Relaxed structures: Al8C3N4

In Al8C3N4, one N atom in 12 (site 2 of 2) was replaced by O or S. All runs used one cell of 45 atoms, in which the atoms and the lattice relaxed.

O substituting for N (site 2 of 2) in Al8C3N4 (R-3m), 1 in 12, relaxed in r2SCAN:
45
Lattice="0 5.5707 0 -4.8244 -2.7853 0 0 -1.8569 18.4582" pbc="T T T"
Al -3.211 -1.86 0.984
Al -1.613 0.925 0.984
Al 0 3.72 0.984
N -3.217 -1.856 2.819
N -1.607 0.929 2.819
N 0 3.713 2.819
Al -3.216 0 3.48
Al 0 0 3.479
Al -1.608 2.785 3.48
N -3.216 0 5.315
N 0 0 5.315
N -1.608 2.785 5.315
Al -3.216 -1.857 5.994
Al -1.608 0.928 5.994
Al 0 3.714 5.994
C -3.216 -1.857 7.938
C -1.608 0.928 7.938
C 0 3.714 7.938
Al -3.216 0 8.283
Al 0 0 8.286
Al -1.608 2.785 8.283
Al -3.216 -1.857 10.122
Al -1.608 0.928 10.122
Al 0 3.714 10.122
C -3.216 0 10.524
C 0 0 10.521
C -1.608 2.785 10.524
Al -3.216 0 12.436
Al 0 0 12.437
Al -1.608 2.785 12.436
N -3.227 -1.863 13.169
N -1.598 0.922 13.169
N 0 3.726 13.169
Al -3.148 -1.817 14.973
Al -1.677 0.968 14.973
Al 0 3.634 14.973
N -3.216 0 15.654
O 0 0 15.671
N -1.608 2.785 15.654
Al -3.216 0 17.522
Al 0 0 17.543
Al -1.608 2.785 17.522
C -3.221 -1.859 18.44
C 0 -1.852 18.44
C -1.604 0.926 18.44

O substituting for N (site 2 of 2) in Al8C3N4 (R-3m), 1 in 12, relaxed in PBEsol:
45
Lattice="0 5.5763 0 -4.8292 -2.7881 0 0 -1.8587 18.4979" pbc="T T T"
Al -3.214 -1.862 0.995
Al -1.615 0.926 0.995
Al 0 3.724 0.995
N -3.222 -1.857 2.84
N -1.607 0.931 2.84
N 0 3.715 2.84
Al -3.219 0 3.489
Al 0 -0.001 3.489
Al -1.61 2.788 3.489
N -3.219 0 5.335
N 0 -0.001 5.335
N -1.61 2.788 5.335
Al -3.22 -1.859 6.003
Al -1.61 0.929 6.003
Al 0 3.718 6.003
C -3.22 -1.859 7.955
C -1.61 0.929 7.955
C 0 3.717 7.955
Al -3.219 0 8.302
Al 0 0 8.305
Al -1.61 2.788 8.302
Al -3.22 -1.859 10.146
Al -1.61 0.929 10.146
Al 0 3.718 10.146
C -3.219 0 10.543
C 0 0 10.54
C -1.61 2.788 10.543
Al -3.219 0 12.468
Al 0 0 12.467
Al -1.61 2.788 12.468
N -3.228 -1.864 13.185
N -1.601 0.924 13.185
N 0 3.728 13.185
Al -3.156 -1.822 15.003
Al -1.673 0.966 15.003
Al 0 3.644 15.003
N -3.219 0 15.677
O 0 0 15.679
N -1.61 2.788 15.677
Al -3.219 0 17.548
Al -1.61 2.788 17.548
Al 0 0 17.562
C -3.222 -1.86 18.487
C 0 -1.856 18.487
C -1.607 0.928 18.487

S substituting for N (site 2 of 2) in Al8C3N4 (R-3m), 1 in 12, relaxed in r2SCAN:
45
Lattice="0 5.6125 0 -4.8606 -2.8063 0 0 -1.8709 18.6711" pbc="T T T"
C -3.227 0.008 0.079
C -1.634 2.814 0.079
C 0 5.597 0.079
Al -3.196 -1.897 1.077
Al -1.665 0.91 1.077
Al 0 3.793 1.077
N -3.237 -1.873 2.914
N -1.624 0.933 2.914
N 0 3.746 2.914
Al -3.243 -0.001 3.566
Al 0 0.003 3.567
Al -1.618 2.805 3.566
N -3.241 -0.001 5.403
N 0 0.001 5.403
N -1.619 2.806 5.403
Al -3.239 -1.87 6.075
Al -1.622 0.936 6.075
Al 0 3.74 6.075
C -3.241 -1.871 8.019
C -1.619 0.935 8.019
C 0 3.743 8.019
Al 0 0 8.336
Al -3.24 0 8.366
Al -1.62 2.806 8.366
Al -3.249 -1.876 10.191
Al -1.612 0.93 10.191
Al 0 3.752 10.191
C -3.24 0 10.568
C 0 0 10.632
C -1.62 2.806 10.568
Al -3.24 0 12.472
Al -1.62 2.806 12.472
Al 0 0 12.551
N -3.203 -1.849 13.239
N -1.657 0.957 13.239
N 0 3.699 13.239
Al -2.975 -1.718 15.036
Al -1.886 1.089 15.036
Al 0 3.435 15.036
N -3.24 0 15.825
S 0 0 15.819
N -1.62 2.806 15.825
Al -3.24 0 17.74
Al -1.62 2.806 17.74
Al 0 0 18.015

S substituting for N (site 2 of 2) in Al8C3N4 (R-3m), 1 in 12, relaxed in PBEsol:
45
Lattice="0 5.6147 0 -4.8626 -2.8074 0 0 -1.8715 18.7053" pbc="T T T"
C -3.23 0.007 0.084
C -1.632 2.814 0.084
C 0 5.601 0.083
Al -3.197 -1.898 1.085
Al -1.666 0.91 1.085
Al 0 3.796 1.085
N -3.239 -1.873 2.932
N -1.624 0.934 2.932
N 0 3.747 2.932
Al -3.244 -0.001 3.574
Al 0 0.003 3.575
Al -1.618 2.806 3.574
N -3.243 -0.001 5.42
N 0 0.001 5.421
N -1.62 2.807 5.42
Al -3.24 -1.871 6.082
Al -1.623 0.937 6.082
Al 0 3.741 6.082
C -3.242 -1.872 8.033
C -1.62 0.935 8.033
C 0 3.744 8.033
Al 0 0 8.346
Al -3.242 0 8.379
Al -1.621 2.807 8.379
Al -3.251 -1.877 10.211
Al -1.611 0.93 10.211
Al 0 3.754 10.211
C -3.242 0 10.582
C -1.621 2.807 10.582
C 0 0 10.653
Al -3.242 0 12.494
Al -1.621 2.807 12.494
Al 0 0 12.581
N -3.205 -1.85 13.254
N -1.657 0.957 13.254
N 0 3.701 13.254
Al -2.971 -1.715 15.06
Al -1.892 1.092 15.06
Al 0 3.431 15.06
S 0 0 15.835
N -3.242 0 15.851
N -1.621 2.807 15.851
Al -3.242 0 17.77
Al -1.621 2.807 17.77
Al 0 0 18.038
